Relaxed structures: AgLi3H8N4

Biaxial strain was applied to AgLi3H8N4 in the (001) plane. Positive strain is tensile. Indices refer to the conventional cell of the ordered crystal (I-4). The atoms and the rest of the lattice relaxed, so that the only stress is the imposed one.

AgLi3H8N4 (I-4), -3% biaxial strain in the (001) plane, relaxed in PBEsol (VASP):
{"group": "I-4", "cell": {"a": 4.729, "c": 11.297}, "sites": [["Ag", "2c", 0, 0.5, 0.25], ["H", "8g", 0.0499, 0.1968, 0.6245], ["H", "8g", 0.0539, 0.7585, 0.8327], ["Li", "2a", 0, 0, 0], ["Li", "4f", 0, 0.5, 0.0202], ["N", "8g", 0.2227, 0.7492, 0.8908]]}

AgLi3H8N4 (I-4), -1.5% biaxial strain in the (001) plane, relaxed in PBEsol (VASP):
{"group": "I-4", "cell": {"a": 4.802, "c": 11.196}, "sites": [["Ag", "2c", 0, 0.5, 0.25], ["H", "8g", 0.0553, 0.1946, 0.6241], ["H", "8g", 0.0593, 0.7584, 0.8313], ["Li", "2a", 0, 0, 0], ["Li", "4f", 0, 0.5, 0.0193], ["N", "8g", 0.2235, 0.7506, 0.891]]}

AgLi3H8N4 (I-4), +1.5% biaxial strain in the (001) plane, relaxed in PBEsol (VASP):
{"group": "I-4", "cell": {"a": 4.949, "c": 11.0}, "sites": [["Ag", "2c", 0, 0.5, 0.25], ["H", "8g", 0.0662, 0.1882, 0.6224], ["H", "8g", 0.072, 0.7577, 0.8284], ["Li", "2a", 0, 0, 0], ["Li", "4f", 0, 0.5, 0.017], ["N", "8g", 0.2263, 0.7536, 0.8918]]}

AgLi3H8N4 (I-4), +3% biaxial strain in the (001) plane, relaxed in PBEsol (VASP):
{"group": "I-4", "cell": {"a": 5.022, "c": 10.907}, "sites": [["Ag", "2c", 0, 0.5, 0.25], ["H", "8g", 0.0719, 0.1847, 0.6214], ["H", "8g", 0.0786, 0.7576, 0.8269], ["Li", "2a", 0, 0, 0], ["Li", "4f", 0, 0.5, 0.0156], ["N", "8g", 0.2278, 0.7553, 0.8923]]}

AgLi3H8N4 (I-4), +3% biaxial strain in the (001) plane, other dimensions held, relaxed in PBEsol (VASP):
{"group": "I-4", "cell": {"a": 5.022, "c": 11.098}, "sites": [["Ag", "2c", 0, 0.5, 0.25], ["H", "8g", 0.0738, 0.1855, 0.6211], ["H", "8g", 0.0779, 0.7606, 0.829], ["Li", "2a", 0, 0, 0], ["Li", "4f", 0, 0.5, 0.0167], ["N", "8g", 0.228, 0.7577, 0.8928]]}
